Relaxed structures: CaZnSi

One point defect at a time was put into CaZnSi: Si vacancy; Ca vacancy; Zn vacancy. The perfect cell has 54 atoms. Its lattice was held, and the atoms relaxed.

CaZnSi (started in P63/mmc), relaxed in r2SCAN+D3(BJ):
{"group": "P-3m1", "cell": {"a": 4.178, "c": 8.159}, "sites": [["Ca", "1a", 0, 0, 0], ["Ca", "1b", 0, 0, 0.5], ["Si", "2d", "1/3", "2/3", 0.25], ["Zn", "2d", "1/3", "2/3", 0.75]]}

A neutral Si vacancy in CaZnSi (P63/mmc), 54-atom cell, relaxed in r2SCAN:
{"group": "R3m", "cell": {"a": 12.587, "c": 24.846}, "sites": [["Ca", "9b", 0.1067, 0.5533, 0.7225], ["Ca", "9b", 0.107, 0.5535, 0.8885], ["Ca", "9b", 0.11, 0.2199, 0.8901], ["Ca", "9b", 0.1103, 0.2207, 0.3879], ["Ca", "9b", 0.1105, 0.221, 0.7214], ["Ca", "9b", 0.111, 0.222, 0.5563], ["Si", "3a", 0, 0, 0.472], ["Si", "3a", 0, 0, 0.806], ["Si", "9b", 0.2215, 0.1107, 0.3031], ["Si", "9b", 0.2215, 0.1108, 0.975], ["Si", "9b", 0.2222, 0.4443, 0.3053], ["Si", "18c", 0.0018, 0.3348, 0.1389], ["Zn", "3a", 0, 0, 0.3029], ["Zn", "3a", 0, 0, 0.6388], ["Zn", "3a", 0, 0, 0.9749], ["Zn", "9b", 0.2193, 0.4386, 0.8056], ["Zn", "9b", 0.2202, 0.1101, 0.4723], ["Zn", "9b", 0.2214, 0.1107, 0.8054], ["Zn", "18c", 0, 0.3332, 0.3056]]}

A neutral Si vacancy in CaZnSi (P63/mmc), 54-atom cell, relaxed in PBEsol:
{"group": "R3m", "cell": {"a": 12.542, "c": 24.224}, "sites": [["Ca", "9b", 0.1068, 0.5534, 0.7223], ["Ca", "9b", 0.1073, 0.5536, 0.8886], ["Ca", "9b", 0.1104, 0.2209, 0.3882], ["Ca", "9b", 0.1105, 0.221, 0.8896], ["Ca", "9b", 0.1108, 0.2217, 0.7217], ["Ca", "9b", 0.1109, 0.2219, 0.5563], ["Si", "3a", 0, 0, 0.472], ["Si", "3a", 0, 0, 0.8061], ["Si", "9b", 0.2213, 0.1106, 0.3028], ["Si", "9b", 0.2213, 0.1107, 0.9751], ["Si", "9b", 0.2221, 0.1111, 0.6389], ["Si", "18c", 0.0019, 0.3346, 0.1389], ["Zn", "3a", 0, 0, 0.3035], ["Zn", "3a", 0, 0, 0.6392], ["Zn", "3a", 0, 0, 0.9739], ["Zn", "9b", 0.2203, 0.1101, 0.4724], ["Zn", "9b", 0.2212, 0.4423, 0.8054], ["Zn", "9b", 0.2218, 0.1109, 0.8053], ["Zn", "18c", 0.0001, 0.3335, 0.9722]]}

A neutral Si vacancy in CaZnSi (P63/mmc), 54-atom cell, relaxed in r2SCAN+D3(BJ):
{"group": "R3m", "cell": {"a": 12.534, "c": 24.478}, "sites": [["Ca", "9b", 0.1076, 0.5538, 0.7227], ["Ca", "9b", 0.108, 0.554, 0.8882], ["Ca", "9b", 0.1103, 0.2207, 0.8898], ["Ca", "9b", 0.1105, 0.2209, 0.3881], ["Ca", "9b", 0.1108, 0.2215, 0.7216], ["Ca", "9b", 0.1111, 0.2221, 0.5563], ["Si", "3a", 0, 0, 0.4721], ["Si", "3a", 0, 0, 0.8059], ["Si", "9b", 0.2213, 0.1107, 0.3031], ["Si", "9b", 0.2214, 0.1107, 0.975], ["Si", "9b", 0.2222, 0.4443, 0.3054], ["Si", "18c", 0.0016, 0.3346, 0.1389], ["Zn", "3a", 0, 0, 0.3034], ["Zn", "3a", 0, 0, 0.639], ["Zn", "3a", 0, 0, 0.9742], ["Zn", "9b", 0.2204, 0.1102, 0.4724], ["Zn", "9b", 0.2207, 0.4413, 0.8054], ["Zn", "9b", 0.2217, 0.1109, 0.8054], ["Zn", "18c", 0, 0.3332, 0.3056]]}

A neutral Ca vacancy in CaZnSi (P63/mmc), 54-atom cell, relaxed in r2SCAN:
{"group": "R-3m", "cell": {"a": 12.587, "c": 24.846}, "sites": [["Ca", "3b", 0, 0, 0.5], ["Ca", "6c", 0, 0, 0.1655], ["Ca", "6c", 0, 0, 0.3336], ["Ca", "18f", 0, 0.3323, 0], ["Ca", "18g", 0, 0.3353, 0.5], ["Si", "18h", 0.1092, 0.5546, 0.7521], ["Si", "18h", 0.1097, 0.5549, 0.4157], ["Si", "18h", 0.1109, 0.2219, 0.4163], ["Zn", "18h", 0.1084, 0.2167, 0.9197], ["Zn", "18h", 0.1107, 0.5554, 0.2489], ["Zn", "18h", 0.1109, 0.2217, 0.2503]]}

A neutral Ca vacancy in CaZnSi (P63/mmc), 54-atom cell, relaxed in PBEsol:
{"group": "R-3m", "cell": {"a": 12.542, "c": 24.224}, "sites": [["Ca", "3b", 0, 0, 0.5], ["Ca", "6c", 0, 0, 0.1647], ["Ca", "6c", 0, 0, 0.3337], ["Ca", "18f", 0, 0.3346, 0], ["Ca", "18g", 0, 0.3365, 0.5], ["Si", "18h", 0.1095, 0.5547, 0.751], ["Si", "18h", 0.1098, 0.5549, 0.4156], ["Si", "18h", 0.111, 0.2221, 0.4168], ["Zn", "18h", 0.1084, 0.2167, 0.9216], ["Zn", "18h", 0.1107, 0.2213, 0.2497], ["Zn", "18h", 0.1107, 0.5553, 0.2486]]}

A neutral Ca vacancy in CaZnSi (P63/mmc), 54-atom cell, relaxed in r2SCAN+D3(BJ):
{"group": "R-3m", "cell": {"a": 12.534, "c": 24.478}, "sites": [["Ca", "3b", 0, 0, 0.5], ["Ca", "6c", 0, 0, 0.165], ["Ca", "6c", 0, 0, 0.3337], ["Ca", "18f", 0, 0.3334, 0], ["Ca", "18g", 0, 0.3361, 0.5], ["Si", "18h", 0.1094, 0.5547, 0.7513], ["Si", "18h", 0.1098, 0.5549, 0.4157], ["Si", "18h", 0.111, 0.222, 0.4166], ["Zn", "18h", 0.1083, 0.2166, 0.9209], ["Zn", "18h", 0.1107, 0.5553, 0.2487], ["Zn", "18h", 0.1108, 0.2215, 0.25]]}

A neutral Zn vacancy in CaZnSi (P63/mmc), 54-atom cell, relaxed in r2SCAN:
{"group": "R3m", "cell": {"a": 12.587, "c": 24.846}, "sites": [["Ca", "9b", 0.1067, 0.2133, 0.0529], ["Ca", "9b", 0.1073, 0.2146, 0.8915], ["Ca", "9b", 0.1101, 0.555, 0.3893], ["Ca", "9b", 0.1106, 0.5553, 0.0557], ["Ca", "9b", 0.1106, 0.5553, 0.8888], ["Ca", "9b", 0.1109, 0.2219, 0.5551], ["Si", "3a", 0, 0, 0.1398], ["Si", "3a", 0, 0, 0.4716], ["Si", "3a", 0, 0, 0.8052], ["Si", "9b", 0.2208, 0.4417, 0.6385], ["Si", "9b", 0.2218, 0.1109, 0.6392], ["Si", "9b", 0.222, 0.444, 0.9723], ["Si", "18c", 0.0004, 0.3336, 0.8055], ["Zn", "3a", 0, 0, 0.3056], ["Zn", "3a", 0, 0, 0.6392], ["Zn", "9b", 0.2216, 0.4432, 0.1376], ["Zn", "9b", 0.2219, 0.4438, 0.8064], ["Zn", "9b", 0.2221, 0.4443, 0.4727], ["Zn", "18c", 0.0003, 0.3345, 0.3056]]}

A neutral Zn vacancy in CaZnSi (P63/mmc), 54-atom cell, relaxed in PBEsol:
{"group": "R3m", "cell": {"a": 12.542, "c": 24.224}, "sites": [["Ca", "9b", 0.1067, 0.2133, 0.0533], ["Ca", "9b", 0.1074, 0.2148, 0.8911], ["Ca", "9b", 0.1099, 0.5549, 0.3891], ["Ca", "9b", 0.1103, 0.5552, 0.889], ["Ca", "9b", 0.1104, 0.5552, 0.0556], ["Ca", "9b", 0.1109, 0.2219, 0.5552], ["Si", "3a", 0, 0, 0.1408], ["Si", "3a", 0, 0, 0.4716], ["Si", "3a", 0, 0, 0.8042], ["Si", "9b", 0.2219, 0.4437, 0.9724], ["Si", "9b", 0.222, 0.111, 0.6392], ["Si", "9b", 0.222, 0.444, 0.6384], ["Si", "18c", 0.0004, 0.3337, 0.8055], ["Zn", "3a", 0, 0, 0.3057], ["Zn", "3a", 0, 0, 0.6392], ["Zn", "9b", 0.2216, 0.4432, 0.1375], ["Zn", "9b", 0.2219, 0.4439, 0.8066], ["Zn", "9b", 0.2222, 0.4444, 0.4726], ["Zn", "18c", 0.0013, 0.3334, 0.6389]]}

A neutral Zn vacancy in CaZnSi (P63/mmc), 54-atom cell, relaxed in r2SCAN+D3(BJ):
{"group": "R3m", "cell": {"a": 12.534, "c": 24.478}, "sites": [["Ca", "9b", 0.1066, 0.2132, 0.0531], ["Ca", "9b", 0.1073, 0.2145, 0.8913], ["Ca", "9b", 0.1101, 0.5551, 0.3893], ["Ca", "9b", 0.1105, 0.5553, 0.0557], ["Ca", "9b", 0.1105, 0.5553, 0.8888], ["Ca", "9b", 0.1109, 0.2218, 0.555], ["Si", "3a", 0, 0, 0.1402], ["Si", "3a", 0, 0, 0.4716], ["Si", "3a", 0, 0, 0.8049], ["Si", "9b", 0.2212, 0.4424, 0.6385], ["Si", "9b", 0.2218, 0.1109, 0.6391], ["Si", "9b", 0.222, 0.444, 0.9724], ["Si", "18c", 0.0004, 0.3337, 0.8055], ["Zn", "3a", 0, 0, 0.3057], ["Zn", "3a", 0, 0, 0.6391], ["Zn", "9b", 0.2216, 0.4432, 0.1375], ["Zn", "9b", 0.2219, 0.4438, 0.8065], ["Zn", "9b", 0.2221, 0.4443, 0.4727], ["Zn", "18c", 0.0001, 0.3344, 0.3056]]}
